Relaxed structures: CsPbCO3F

In CsPbCO3F, one Pb atom in 6 was replaced by Sn or Tl. All runs used one cell of 42 atoms, in which the atoms and the lattice relaxed.

CsPbCO3F (P-6m2), relaxed in r2SCAN:
{"group": "P-6m2", "cell": {"a": 5.414, "c": 4.985}, "sites": [["C", "1f", "2/3", "1/3", 0.5], ["Cs", "1a", 0, 0, 0], ["F", "1c", "1/3", "2/3", 0], ["O", "3k", 0.3919, 0.1959, 0.5], ["Pb", "1d", "1/3", "2/3", 0.5]]}

Sn substituting for Pb in CsPbCO3F (P-6m2), 1 in 6, relaxed in r2SCAN (doubtful: the cell's symmetry or starting geometry may have kept it from a lower structure):
{"group": "P-62m", "cell": {"a": 9.368, "c": 9.942}, "sites": [["C", "3f", 0, 0.3311, 0], ["C", "3g", 0, 0.3329, 0.5], ["Cs", "6i", 0, 0.6669, 0.2494], ["F", "2e", 0, 0, 0.2453], ["F", "4h", "1/3", "2/3", 0.2499], ["O", "3f", 0, 0.4687, 0], ["O", "3g", 0, 0.4704, 0.5], ["O", "6j", 0.1375, 0.3311, 0], ["O", "6k", 0.1375, 0.3328, 0.5], ["Pb", "1b", 0, 0, 0.5], ["Pb", "2c", "1/3", "2/3", 0], ["Pb", "2d", "1/3", "2/3", 0.5], ["Sn", "1a", 0, 0, 0]]}

Sn substituting for Pb in CsPbCO3F (P-6m2), 1 in 6, relaxed in PBEsol (doubtful: the cell's symmetry or starting geometry may have kept it from a lower structure):
{"group": "P-62m", "cell": {"a": 9.32, "c": 9.863}, "sites": [["C", "3f", 0, 0.3309, 0], ["C", "3g", 0, 0.3329, 0.5], ["Cs", "6i", 0, 0.667, 0.2493], ["F", "2e", 0, 0, 0.2454], ["F", "4h", "1/3", "2/3", 0.2499], ["O", "3f", 0, 0.4697, 0], ["O", "3g", 0, 0.4715, 0.5], ["O", "6j", 0.1386, 0.3309, 0], ["O", "6k", 0.1386, 0.3328, 0.5], ["Pb", "1b", 0, 0, 0.5], ["Pb", "2c", "1/3", "2/3", 0], ["Pb", "2d", "1/3", "2/3", 0.5], ["Sn", "1a", 0, 0, 0]]}

Tl substituting for Pb in CsPbCO3F (P-6m2), 1 in 6, relaxed in r2SCAN (doubtful: the cell's symmetry or starting geometry may have kept it from a lower structure):
{"group": "P-62m", "cell": {"a": 9.366, "c": 9.944}, "sites": [["C", "3f", 0, 0.3343, 0], ["C", "3g", 0, 0.3329, 0.5], ["Cs", "6i", 0, 0.6692, 0.249], ["F", "2e", 0, 0, 0.2544], ["F", "4h", "1/3", "2/3", 0.2497], ["O", "3f", 0, 0.4722, 0], ["O", "3g", 0, 0.4705, 0.5], ["O", "6j", 0.1379, 0.3354, 0], ["O", "6k", 0.1375, 0.3328, 0.5], ["Pb", "1b", 0, 0, 0.5], ["Pb", "2c", "1/3", "2/3", 0], ["Pb", "2d", "1/3", "2/3", 0.5], ["Tl", "1a", 0, 0, 0]]}

Tl substituting for Pb in CsPbCO3F (P-6m2), 1 in 6, relaxed in PBEsol (doubtful: the cell's symmetry or starting geometry may have kept it from a lower structure):
{"group": "P-62m", "cell": {"a": 9.323, "c": 9.865}, "sites": [["C", "3f", 0, 0.3352, 0], ["C", "3g", 0, 0.3328, 0.5], ["Cs", "6i", 0, 0.6694, 0.2488], ["F", "2e", 0, 0, 0.255], ["F", "4h", "1/3", "2/3", 0.2498], ["O", "3f", 0, 0.4741, 0], ["O", "3g", 0, 0.4714, 0.5], ["O", "6j", 0.139, 0.3363, 0], ["O", "6k", 0.1386, 0.3327, 0.5], ["Pb", "1b", 0, 0, 0.5], ["Pb", "2c", "1/3", "2/3", 0], ["Pb", "2d", "1/3", "2/3", 0.5], ["Tl", "1a", 0, 0, 0]]}
